Relaxed structures: LaIr3Ni2

In LaIr3Ni2, one Ni atom in 12 was replaced by Fe, Co or Pd. All runs used one cell of 36 atoms, in which the atoms and the lattice relaxed.

LaIr3Ni2 (P6/mmm), relaxed in r2SCAN+rVV10:
{"group": "P6/mmm", "cell": {"a": 5.259, "c": 4.018}, "sites": [["Ir", "3g", 0, 0.5, 0.5], ["La", "1a", 0, 0, 0], ["Ni", "2c", "1/3", "2/3", 0]]}

Fe substituting for Ni in LaIr3Ni2 (P6/mmm), 1 in 12, spin-polarized, relaxed in r2SCAN:
{"group": "R32", "cell": {"a": 9.167, "c": 24.165}, "sites": [["Fe", "3b", 0, 0, 0.5], ["Ir", "18f", 0.0001, 0.1666, 0.0834], ["Ir", "18f", 0.0003, 0.1675, 0.5835], ["Ir", "18f", 0.0003, 0.1669, 0.2501], ["La", "9d", 0, 0.6668, 0], ["La", "9e", 0, 0.6591, 0.5], ["Ni", "3a", 0, 0, 0], ["Ni", "6c", 0, 0, 0.1668], ["Ni", "6c", 0, 0, 0.3336], ["Ni", "9d", 0, 0.332, 0], ["Ni", "9e", 0, 0.3305, 0.5]]}

Fe substituting for Ni in LaIr3Ni2 (P6/mmm), 1 in 12, spin-polarized, relaxed in PBEsol:
{"group": "R32", "cell": {"a": 9.093, "c": 24.076}, "sites": [["Fe", "3a", 0, 0, 0], ["Ir", "18f", 0.0001, 0.1667, 0.5834], ["Ir", "18f", 0.0004, 0.1673, 0.0829], ["Ir", "18f", 0.0004, 0.1669, 0.7502], ["La", "9d", 0, 0.661, 0], ["La", "9e", 0, 0.6666, 0.5], ["Ni", "3b", 0, 0, 0.5], ["Ni", "6c", 0, 0, 0.1662], ["Ni", "6c", 0, 0, 0.3331], ["Ni", "9d", 0, 0.332, 0], ["Ni", "9e", 0, 0.3319, 0.5]]}

Fe substituting for Ni in LaIr3Ni2 (P6/mmm), 1 in 12, spin-polarized, relaxed in r2SCAN+rVV10:
{"group": "R32", "cell": {"a": 9.134, "c": 24.083}, "sites": [["Fe", "3b", 0, 0, 0.5], ["Ir", "18f", 0.0001, 0.1666, 0.0835], ["Ir", "18f", 0.0003, 0.1669, 0.2501], ["Ir", "18f", 0.0003, 0.1676, 0.5835], ["La", "9d", 0, 0.6668, 0], ["La", "9e", 0, 0.6594, 0.5], ["Ni", "3a", 0, 0, 0], ["Ni", "6c", 0, 0, 0.1668], ["Ni", "6c", 0, 0, 0.3336], ["Ni", "9d", 0, 0.332, 0], ["Ni", "9e", 0, 0.3306, 0.5]]}

Co substituting for Ni in LaIr3Ni2 (P6/mmm), 1 in 12, spin-polarized, relaxed in r2SCAN:
{"group": "R32", "cell": {"a": 9.156, "c": 24.148}, "sites": [["Co", "3b", 0, 0, 0.5], ["Ir", "18f", 0, 0.1673, 0.583], ["Ir", "18f", 0.0003, 0.1668, 0.0833], ["Ir", "18f", 0.0005, 0.1668, 0.2501], ["La", "9d", 0, 0.6668, 0], ["La", "9e", 0, 0.662, 0.5], ["Ni", "3a", 0, 0, 0], ["Ni", "6c", 0, 0, 0.1667], ["Ni", "6c", 0, 0, 0.3337], ["Ni", "9d", 0, 0.3333, 0], ["Ni", "9e", 0, 0.3326, 0.5]]}

Co substituting for Ni in LaIr3Ni2 (P6/mmm), 1 in 12, spin-polarized, relaxed in PBEsol:
{"group": "R32", "cell": {"a": 9.077, "c": 24.095}, "sites": [["Co", "3b", 0, 0, 0.5], ["Ir", "18f", 0.0001, 0.1668, 0.0833], ["Ir", "18f", 0.0001, 0.1668, 0.2503], ["Ir", "18f", 0.0001, 0.1665, 0.4175], ["La", "9d", 0, 0.6665, 0], ["La", "9e", 0, 0.6655, 0.5], ["Ni", "3a", 0, 0, 0], ["Ni", "6c", 0, 0, 0.1668], ["Ni", "6c", 0, 0, 0.3337], ["Ni", "9d", 0, 0.3329, 0], ["Ni", "9e", 0, 0.3342, 0.5]]}

Co substituting for Ni in LaIr3Ni2 (P6/mmm), 1 in 12, spin-polarized, relaxed in r2SCAN+rVV10:
{"group": "R32", "cell": {"a": 9.124, "c": 24.07}, "sites": [["Co", "3a", 0, 0, 0], ["Ir", "18f", 0, 0.1672, 0.083], ["Ir", "18f", 0.0004, 0.1669, 0.5833], ["Ir", "18f", 0.0005, 0.1668, 0.7501], ["La", "9d", 0, 0.6622, 0], ["La", "9e", 0, 0.6668, 0.5], ["Ni", "3b", 0, 0, 0.5], ["Ni", "6c", 0, 0, 0.1663], ["Ni", "6c", 0, 0, 0.3333], ["Ni", "9d", 0, 0.3327, 0], ["Ni", "9e", 0, 0.3333, 0.5]]}

Pd substituting for Ni in LaIr3Ni2 (P6/mmm), 1 in 12, relaxed in r2SCAN:
{"group": "R32", "cell": {"a": 9.145, "c": 24.383}, "sites": [["Ir", "18f", 0.0001, 0.1672, 0.2496], ["Ir", "18f", 0.0004, 0.1685, 0.5867], ["Ir", "18f", 0.0006, 0.1666, 0.0838], ["La", "9d", 0, 0.6662, 0], ["La", "9e", 0, 0.6625, 0.5], ["Ni", "3a", 0, 0, 0], ["Ni", "6c", 0, 0, 0.1669], ["Ni", "6c", 0, 0, 0.3316], ["Ni", "9d", 0, 0.3295, 0], ["Ni", "9e", 0, 0.3282, 0.5], ["Pd", "3b", 0, 0, 0.5]]}

Pd substituting for Ni in LaIr3Ni2 (P6/mmm), 1 in 12, relaxed in PBEsol:
{"group": "R32", "cell": {"a": 9.082, "c": 24.286}, "sites": [["Ir", "18f", 0.0001, 0.1672, 0.2496], ["Ir", "18f", 0.0004, 0.1684, 0.5865], ["Ir", "18f", 0.0006, 0.1666, 0.0838], ["La", "9d", 0, 0.6661, 0], ["La", "9e", 0, 0.6624, 0.5], ["Ni", "3a", 0, 0, 0], ["Ni", "6c", 0, 0, 0.167], ["Ni", "6c", 0, 0, 0.3317], ["Ni", "9d", 0, 0.3292, 0], ["Ni", "9e", 0, 0.3279, 0.5], ["Pd", "3b", 0, 0, 0.5]]}

Pd substituting for Ni in LaIr3Ni2 (P6/mmm), 1 in 12, relaxed in r2SCAN+rVV10:
{"group": "R32", "cell": {"a": 9.113, "c": 24.303}, "sites": [["Ir", "18f", 0.0001, 0.1672, 0.7496], ["Ir", "18f", 0.0004, 0.1684, 0.0867], ["Ir", "18f", 0.0006, 0.1666, 0.5838], ["La", "9d", 0, 0.6626, 0], ["La", "9e", 0, 0.6662, 0.5], ["Ni", "3b", 0, 0, 0.5], ["Ni", "6c", 0, 0, 0.1684], ["Ni", "6c", 0, 0, 0.3331], ["Ni", "9d", 0, 0.328, 0], ["Ni", "9e", 0, 0.3294, 0.5], ["Pd", "3a", 0, 0, 0]]}
